Relaxed structures: BaSr3S4

In BaSr3S4, every Ba atom was replaced by Ca or Pb. Each began in the structure of BaSr3S4, and the atoms and the lattice relaxed within its symmetry.

BaSr3S4 (P4/mmm), relaxed in LDA (our DFT code):
{"group": "P4/mmm", "cell": {"a": 4.253, "c": 11.998}, "sites": [["Ba", "1a", 0, 0, 0], ["S", "1c", 0.5, 0.5, 0], ["S", "1d", 0.5, 0.5, 0.5], ["S", "2g", 0, 0, 0.2567], ["Sr", "1b", 0, 0, 0.5], ["Sr", "2h", 0.5, 0.5, 0.2544]]}

BaSr3S4 (P4/mmm), relaxed in rSCAN (VASP):
{"group": "P4/mmm", "cell": {"a": 4.349, "c": 12.272}, "sites": [["Ba", "1a", 0, 0, 0], ["S", "1c", 0.5, 0.5, 0], ["S", "1d", 0.5, 0.5, 0.5], ["S", "2g", 0, 0, 0.2569], ["Sr", "1b", 0, 0, 0.5], ["Sr", "2h", 0.5, 0.5, 0.2547]]}

CaSr3S4 (P4/mmm), relaxed in LDA (our DFT code):
{"group": "P4/mmm", "cell": {"a": 4.125, "c": 11.639}, "sites": [["Ca", "1a", 0, 0, 0], ["S", "1c", 0.5, 0.5, 0], ["S", "1d", 0.5, 0.5, 0.5], ["S", "2g", 0, 0, 0.2433], ["Sr", "1b", 0, 0, 0.5], ["Sr", "2h", 0.5, 0.5, 0.2465]]}

CaSr3S4 (P4/mmm), relaxed in rSCAN (VASP):
{"group": "P4/mmm", "cell": {"a": 4.219, "c": 11.907}, "sites": [["Ca", "1a", 0, 0, 0], ["S", "1c", 0.5, 0.5, 0], ["S", "1d", 0.5, 0.5, 0.5], ["S", "2g", 0, 0, 0.2434], ["Sr", "1b", 0, 0, 0.5], ["Sr", "2h", 0.5, 0.5, 0.2463]]}

PbSr3S4 (P4/mmm), relaxed in PBEsol (GPAW):
{"group": "P4/mmm", "cell": {"a": 4.212, "c": 11.935}, "sites": [["Pb", "1a", 0, 0, 0], ["S", "1c", 0.5, 0.5, 0], ["S", "1d", 0.5, 0.5, 0.5], ["S", "2g", 0, 0, 0.2497], ["Sr", "1b", 0, 0, 0.5], ["Sr", "2h", 0.5, 0.5, 0.2476]]}

PbSr3S4 (P4/mmm), relaxed in LDA (our DFT code):
{"group": "P4/mmm", "cell": {"a": 4.164, "c": 11.797}, "sites": [["Pb", "1a", 0, 0, 0], ["S", "1c", 0.5, 0.5, 0], ["S", "1d", 0.5, 0.5, 0.5], ["S", "2g", 0, 0, 0.2503], ["Sr", "1b", 0, 0, 0.5], ["Sr", "2h", 0.5, 0.5, 0.2479]]}

PbSr3S4 (P4/mmm), relaxed in rSCAN (VASP):
{"group": "P4/mmm", "cell": {"a": 4.257, "c": 12.059}, "sites": [["Pb", "1a", 0, 0, 0], ["S", "1c", 0.5, 0.5, 0], ["S", "1d", 0.5, 0.5, 0.5], ["S", "2g", 0, 0, 0.2499], ["Sr", "1b", 0, 0, 0.5], ["Sr", "2h", 0.5, 0.5, 0.2479]]}

PbSr3S4 (P4/mmm), held on the lattice of BaSr3S4, relaxed in HSE06 (our DFT code):
{"group": "P4/mmm", "cell": {"a": 4.346, "c": 12.263}, "sites": [["Pb", "1a", 0, 0, 0], ["S", "1c", 0.5, 0.5, 0], ["S", "1d", 0.5, 0.5, 0.5], ["S", "2g", 0, 0, 0.2492], ["Sr", "1b", 0, 0, 0.5], ["Sr", "2h", 0.5, 0.5, 0.2475]]}

PbSr3S4 (P4/mmm), held on the lattice of BaSr3S4, relaxed in PBEsol (GPAW):
{"group": "P4/mmm", "cell": {"a": 4.308, "c": 12.15}, "sites": [["Pb", "1a", 0, 0, 0], ["S", "1c", 0.5, 0.5, 0], ["S", "1d", 0.5, 0.5, 0.5], ["S", "2g", 0, 0, 0.2492], ["Sr", "1b", 0, 0, 0.5], ["Sr", "2h", 0.5, 0.5, 0.2472]]}

PbSr3S4 (P4/mmm), held on the lattice of BaSr3S4, relaxed in r2SCAN (our DFT code):
{"group": "P4/mmm", "cell": {"a": 4.354, "c": 12.284}, "sites": [["Pb", "1a", 0, 0, 0], ["S", "1c", 0.5, 0.5, 0], ["S", "1d", 0.5, 0.5, 0.5], ["S", "2g", 0, 0, 0.2495], ["Sr", "1b", 0, 0, 0.5], ["Sr", "2h", 0.5, 0.5, 0.2475]]}

PbSr3S4 (P4/mmm), held on the lattice of BaSr3S4, relaxed in LDA (our DFT code):
{"group": "P4/mmm", "cell": {"a": 4.254, "c": 11.999}, "sites": [["Pb", "1a", 0, 0, 0], ["S", "1c", 0.5, 0.5, 0], ["S", "1d", 0.5, 0.5, 0.5], ["S", "2g", 0, 0, 0.2499], ["Sr", "1b", 0, 0, 0.5], ["Sr", "2h", 0.5, 0.5, 0.2476]]}

PbSr3S4 (P4/mmm), held on the lattice of BaSr3S4, relaxed in rSCAN (VASP):
{"group": "P4/mmm", "cell": {"a": 4.349, "c": 12.272}, "sites": [["Pb", "1a", 0, 0, 0], ["S", "1c", 0.5, 0.5, 0], ["S", "1d", 0.5, 0.5, 0.5], ["S", "2g", 0, 0, 0.2496], ["Sr", "1b", 0, 0, 0.5], ["Sr", "2h", 0.5, 0.5, 0.2475]]}
